Relaxed structures: LiLaGe2

In LiLaGe2, one Ge atom in 16 (4-fold site) was replaced by Al, Si or As. All runs used one cell of 32 atoms, in which the atoms and the lattice relaxed.

LiLaGe2 (Pnma), relaxed in HSE06:
{"group": "Pnma", "cell": {"a": 7.823, "b": 4.012, "c": 10.908}, "sites": [["Ge", "4c", 0.1588, 0.75, 0.6799], ["Ge", "4c", 0.2147, 0.75, 0.0707], ["La", "4c", 0.1422, 0.75, 0.3665], ["Li", "4c", 0.0055, 0.25, 0.1133]]}

Al substituting for Ge (4-fold site) in LiLaGe2 (Pnma), 1 in 16, relaxed in r2SCAN:
32
Lattice="0 -8.0588 0 7.9294 -4.0294 0.016 0.0221 4.0294 10.921" pbc="T T T"
Ge 6.201 -7.051 0.796
Ge 6.175 -3.022 0.774
Li 7.875 -9.076 1.228
Li 7.875 -5.027 1.228
La 2.877 -7.051 1.454
La 2.871 -3.022 1.463
Ge 5.238 -9.07 2.001
Ge 5.238 -5.032 2.001
Ge 1.28 -5.039 3.472
Ge 1.28 -1.005 3.472
La 6.842 -7.051 4.013
La 6.823 -3.022 4.029
Li 3.919 -5.021 4.273
Li 3.919 -1.023 4.273
Ge 2.218 -7.051 4.689
Ge 2.198 -3.022 4.707
Ge 5.744 -5.041 6.236
Ge 5.744 -1.003 6.236
Li 4.015 -7.051 6.649
Li 4.054 -3.022 6.637
La 1.124 -5.056 6.926
La 1.124 -0.988 6.926
Al 6.655 -7.051 7.428
Ge 6.656 -3.022 7.441
Ge 2.704 -3.022 8.935
Ge 2.733 1.007 8.946
La 5.067 -5.016 9.498
La 5.067 -1.028 9.498
Li 0.094 -3.022 9.743
Li 0.076 1.007 9.703
Ge 1.771 -5.042 10.161
Ge 1.771 -1.002 10.161

Al substituting for Ge (4-fold site) in LiLaGe2 (Pnma), 1 in 16, relaxed in PBEsol:
32
Lattice="0 -8.0208 0 7.7743 -4.0104 0.0151 0.0206 4.0104 10.7858" pbc="T T T"
Ge 6.038 -3.008 0.744
Ge 6.07 -7.018 0.771
Li 7.711 -9.035 1.207
Li 7.711 -5.001 1.207
La 2.805 -7.018 1.426
La 2.797 -3.008 1.435
Ge 5.119 -9.029 1.989
Ge 5.119 -5.008 1.989
Ge 1.237 -5.013 3.416
Ge 1.237 -1.002 3.416
La 6.684 -7.018 3.966
La 6.678 -3.008 3.983
Li 3.832 -4.993 4.225
Li 3.832 -1.022 4.225
Ge 2.169 -7.018 4.641
Ge 2.133 -3.008 4.672
Ge 5.645 -5.021 6.145
Ge 5.645 -0.995 6.145
Li 3.945 -7.018 6.559
Li 3.982 -3.008 6.553
La 1.122 -5.039 6.83
La 1.122 -0.976 6.83
Al 6.547 -7.018 7.363
Ge 6.541 -3.008 7.363
Ge 2.659 -3.008 8.803
Ge 2.702 1.003 8.822
La 4.982 -4.987 9.388
La 4.982 -1.029 9.388
Li 0.101 -3.008 9.636
Li 0.083 1.003 9.584
Ge 1.745 -5.018 10.048
Ge 1.745 -0.997 10.048

Al substituting for Ge (4-fold site) in LiLaGe2 (Pnma), 1 in 16, relaxed in HSE06:
32
Lattice="0 -8.0534 0 7.8698 -4.0267 0.0156 0.0213 4.0267 10.903" pbc="T T T"
Ge 6.169 -7.047 0.797
Ge 6.141 -3.02 0.775
Li 7.819 -9.071 1.237
Li 7.819 -5.022 1.237
La 2.838 -7.047 1.449
La 2.832 -3.02 1.459
Ge 5.187 -9.064 1.989
Ge 5.187 -5.03 1.989
Ge 1.26 -5.036 3.474
Ge 1.26 -1.005 3.474
La 6.773 -7.047 4.008
La 6.755 -3.02 4.022
Li 3.894 -5.015 4.257
Li 3.894 -1.025 4.257
Ge 2.219 -7.047 4.678
Ge 2.193 -3.02 4.699
Ge 5.691 -5.039 6.226
Ge 5.691 -1.001 6.226
Li 3.984 -7.047 6.649
Li 4.02 -3.02 6.634
La 1.132 -5.054 6.913
La 1.132 -0.986 6.913
Al 6.619 -7.047 7.414
Ge 6.615 -3.02 7.421
Ge 2.693 -3.02 8.926
Ge 2.723 1.007 8.94
La 5.043 -5.011 9.483
La 5.043 -1.029 9.483
Li 0.086 -3.02 9.716
Li 0.069 1.007 9.675
Ge 1.739 -5.038 10.14
Ge 1.739 -1.002 10.14

Si substituting for Ge (4-fold site) in LiLaGe2 (Pnma), 1 in 16, relaxed in r2SCAN:
32
Lattice="0 -8.0124 0 7.8883 -4.0062 0.0024 0.0032 4.0062 10.9213" pbc="T T T"
Ge 6.173 -7.011 0.772
Ge 6.179 -3.005 0.774
Li 7.841 -9.014 1.224
Li 7.841 -5.007 1.224
La 2.843 -7.011 1.458
La 2.844 -3.005 1.46
Ge 5.209 -9.015 1.982
Ge 5.209 -5.007 1.982
Ge 1.267 -5.009 3.482
Ge 1.267 -1 3.482
La 6.792 -7.011 4.006
La 6.785 -3.005 4.011
Li 3.899 -5.012 4.249
Li 3.899 -0.998 4.249
Ge 2.225 -7.011 4.695
Ge 2.23 -3.005 4.693
Ge 5.676 -5.03 6.245
Ge 5.676 -0.979 6.245
Li 3.987 -7.011 6.684
Li 4.006 -3.005 6.678
La 1.091 -5.001 6.923
La 1.091 -1.009 6.923
Si 6.596 -7.011 7.403
Ge 6.629 -3.005 7.448
Ge 2.684 -3.005 8.941
Ge 2.682 1.002 8.946
La 5.057 -5.013 9.46
La 5.057 -0.996 9.46
Li 0.041 -3.005 9.668
Li 0.054 1.002 9.706
Ge 1.718 -5.006 10.152
Ge 1.718 -1.003 10.152

Si substituting for Ge (4-fold site) in LiLaGe2 (Pnma), 1 in 16, relaxed in PBEsol:
32
Lattice="0 -7.9754 0 7.7389 -3.9877 0.0035 0.0048 3.9877 10.7836" pbc="T T T"
Ge 6.046 -6.979 0.748
Ge 6.055 -2.991 0.75
Li 7.684 -8.972 1.206
Li 7.684 -4.985 1.206
La 2.776 -6.979 1.433
La 2.778 -2.991 1.434
Ge 5.095 -8.973 1.969
Ge 5.095 -4.984 1.969
Ge 1.228 -4.986 3.427
Ge 1.228 -0.996 3.427
La 6.651 -6.979 3.965
La 6.643 -2.991 3.969
Li 3.818 -4.988 4.202
Li 3.818 -0.993 4.202
Ge 2.178 -2.991 4.65
Ge 2.173 -6.979 4.653
Ge 5.578 -5.006 6.153
Ge 5.578 -0.975 6.153
Li 3.922 -6.979 6.596
Li 3.939 -2.991 6.589
La 1.084 -4.977 6.829
La 1.084 -1.005 6.829
Si 6.488 -6.979 7.322
Ge 6.519 -2.991 7.366
Ge 2.652 -2.991 8.817
Ge 2.648 0.997 8.821
La 4.976 -4.991 9.349
La 4.976 -0.991 9.349
Li 0.049 -2.991 9.546
Li 0.063 0.997 9.588
Ge 1.695 -4.982 10.039
Ge 1.695 -0.999 10.039

Si substituting for Ge (4-fold site) in LiLaGe2 (Pnma), 1 in 16, relaxed in HSE06:
32
Lattice="0 -8.0077 0 7.8199 -4.0038 0.0024 0.0032 4.0038 10.9035" pbc="T T T"
Ge 6.141 -7.007 0.773
Ge 6.15 -3.003 0.774
Li 7.779 -9.008 1.239
Li 7.779 -5.006 1.239
La 2.799 -7.007 1.456
La 2.8 -3.003 1.456
Ge 5.154 -9.01 1.965
Ge 5.154 -5.004 1.965
Ge 1.246 -5.006 3.49
Ge 1.246 -1 3.49
La 6.715 -7.007 4.001
La 6.708 -3.003 4.004
Li 3.872 -5.008 4.228
Li 3.872 -0.997 4.228
Ge 2.228 -7.007 4.687
Ge 2.232 -3.003 4.684
Ge 5.606 -5.027 6.236
Ge 5.606 -0.979 6.236
Li 3.948 -7.007 6.691
Li 3.965 -3.003 6.682
La 1.099 -4.996 6.911
La 1.099 -1.01 6.911
Si 6.55 -7.007 7.381
Ge 6.581 -3.003 7.422
Ge 2.671 -3.003 8.94
Ge 2.668 1.001 8.945
La 5.032 -5.011 9.444
La 5.032 -0.994 9.444
Li 0.033 -3.003 9.631
Li 0.046 1.001 9.674
Ge 1.679 -5.002 10.133
Ge 1.679 -1.004 10.133

As substituting for Ge (4-fold site) in LiLaGe2 (Pnma), 1 in 16, relaxed in r2SCAN:
32
Lattice="0 -8.0243 0 7.8866 -4.0122 0.0002 0.0004 4.0122 10.9116" pbc="T T T"
Ge 6.158 -7.021 0.763
Ge 6.174 -3.009 0.763
Li 7.839 -9.02 1.215
Li 7.839 -5.023 1.215
La 2.843 -7.021 1.462
La 2.845 -3.009 1.455
Ge 5.213 -9.03 1.981
Ge 5.213 -5.013 1.981
Ge 1.267 -5.006 3.475
Ge 1.267 -1.013 3.475
La 6.776 -7.021 3.99
La 6.806 -3.009 3.985
Li 3.884 -5.018 4.22
Li 3.884 -1 4.22
Ge 2.23 -7.021 4.687
Ge 2.24 -3.009 4.699
Ge 5.635 -4.982 6.219
Ge 5.635 -1.036 6.219
Li 4.006 -7.021 6.667
Li 3.971 -3.009 6.708
La 1.1 -5.019 6.913
La 1.1 -1 6.913
As 6.622 -7.021 7.465
Ge 6.62 -3.009 7.454
Ge 2.671 -3.009 8.934
Ge 2.672 1.003 8.913
La 5.055 -5.011 9.444
La 5.055 -1.007 9.444
Li 0.063 -3.009 9.71
Li 0.055 1.003 9.703
Ge 1.727 -5.019 10.148
Ge 1.727 -0.999 10.148

As substituting for Ge (4-fold site) in LiLaGe2 (Pnma), 1 in 16, relaxed in PBEsol:
32
Lattice="0 -7.9967 0 7.7354 -3.9983 -0.0036 -0.0049 3.9983 10.7761" pbc="T T T"
Ge 6.033 -6.997 0.736
Ge 6.052 -2.999 0.74
Li 7.681 -8.987 1.192
Li 7.681 -5.007 1.192
La 2.775 -6.997 1.437
La 2.78 -2.999 1.43
Ge 5.097 -8.997 1.96
Ge 5.097 -4.997 1.96
Ge 1.225 -4.99 3.424
Ge 1.225 -1.008 3.424
La 6.633 -6.997 3.949
La 6.661 -2.999 3.94
Li 3.803 -5.004 4.172
Li 3.803 -0.994 4.172
Ge 2.177 -6.997 4.644
Ge 2.191 -2.999 4.648
Ge 5.53 -4.963 6.126
Ge 5.53 -1.035 6.126
Li 3.934 -6.997 6.581
Li 3.9 -2.999 6.616
La 1.084 -4.991 6.821
La 1.084 -1.007 6.821
As 6.5 -6.997 7.368
Ge 6.51 -2.999 7.364
Ge 2.635 -2.999 8.819
Ge 2.629 1 8.795
La 4.967 -4.999 9.329
La 4.967 -0.998 9.329
Li 0.061 -2.999 9.587
Li 0.056 1 9.587
Ge 1.695 -5.002 10.035
Ge 1.695 -0.996 10.035

As substituting for Ge (4-fold site) in LiLaGe2 (Pnma), 1 in 16, relaxed in HSE06:
32
Lattice="0 -8.0155 0 7.823 -4.0078 -0.003 -0.0041 4.0078 10.9014" pbc="T T T"
Ge 6.128 -7.014 0.759
Ge 6.15 -3.006 0.766
Li 7.782 -9.007 1.228
Li 7.782 -5.02 1.228
La 2.802 -7.014 1.46
La 2.806 -3.006 1.454
Ge 5.163 -9.018 1.963
Ge 5.163 -5.009 1.963
Ge 1.251 -4.999 3.484
Ge 1.251 -1.012 3.484
La 6.704 -7.014 3.981
La 6.734 -3.006 3.979
Li 3.858 -5.02 4.195
Li 3.858 -0.992 4.195
Ge 2.227 -7.014 4.681
Ge 2.249 -3.006 4.69
Ge 5.563 -4.981 6.214
Ge 5.563 -1.031 6.214
Li 3.96 -7.014 6.674
Li 3.931 -3.006 6.725
La 1.107 -5.005 6.908
La 1.107 -1.007 6.908
As 6.568 -7.014 7.437
Ge 6.572 -3.006 7.432
Ge 2.654 -3.006 8.942
Ge 2.651 1.002 8.914
La 5.029 -5.013 9.433
La 5.029 -0.999 9.433
Li 0.05 -3.006 9.682
Li 0.042 1.002 9.678
Ge 1.685 -5.014 10.135
Ge 1.685 -0.997 10.135
